Relaxed structures: C

Films of C with (111) faces were cut to different thicknesses. Hydrogen caps every broken bond. The in-plane lattice was held at the bulk's, and all atoms relaxed.

The (111) surface of C (Fd-3m), 6.2 Å film, hydrogen-capped, relaxed in PBEsol (GPAW):
8
Lattice="2.5111 0 0 -1.2555 2.1746 0 0 0 19.8604" pbc="T T F"
H 0 0 6.527
C 0 0 7.642
C 0 1.45 8.127
C 0 1.45 9.674
C 1.256 0.725 10.186
C 1.256 0.725 11.733
C 0 0 12.218
H 0 0 13.334

The (111) surface of C (Fd-3m), 8.2 Å film, hydrogen-capped, relaxed in PBEsol (GPAW):
10
Lattice="2.5111 0 0 -1.2555 2.1746 0 0 0 21.9139" pbc="T T F"
H 0 0 6.526
C 0 0 7.642
C 0 1.45 8.127
C 0 1.45 9.674
C 1.256 0.725 10.187
C 1.256 0.725 11.727
C 0 0 12.24
C 0 0 13.786
C 0 1.45 14.272
H 0 1.45 15.387

The (111) surface of C (Fd-3m), 10.3 Å film, hydrogen-capped, relaxed in PBEsol (GPAW):
12
Lattice="2.5111 0 0 -1.2555 2.1746 0 0 0 23.9673" pbc="T T F"
H 0 0 6.527
C 0 0 7.642
C 0 1.45 8.127
C 0 1.45 9.674
C 1.256 0.725 10.187
C 1.256 0.725 11.727
C 0 0 12.24
C 0 0 13.781
C 0 1.45 14.293
C 0 1.45 15.84
C 1.256 0.725 16.325
H 1.256 0.725 17.441

The (111) surface of C (Fd-3m), 12.3 Å film, hydrogen-capped, relaxed in PBEsol (GPAW):
14
Lattice="2.5111 0 0 -1.2555 2.1746 0 0 0 26.0208" pbc="T T F"
H 0 0 6.526
C 0 0 7.641
C 0 1.45 8.127
C 0 1.45 9.674
C 1.256 0.725 10.187
C 1.256 0.725 11.727
C 0 0 12.24
C 0 0 13.78
C 0 1.45 14.294
C 0 1.45 15.834
C 1.256 0.725 16.347
C 1.256 0.725 17.894
C 0 0 18.379
H 0 0 19.495
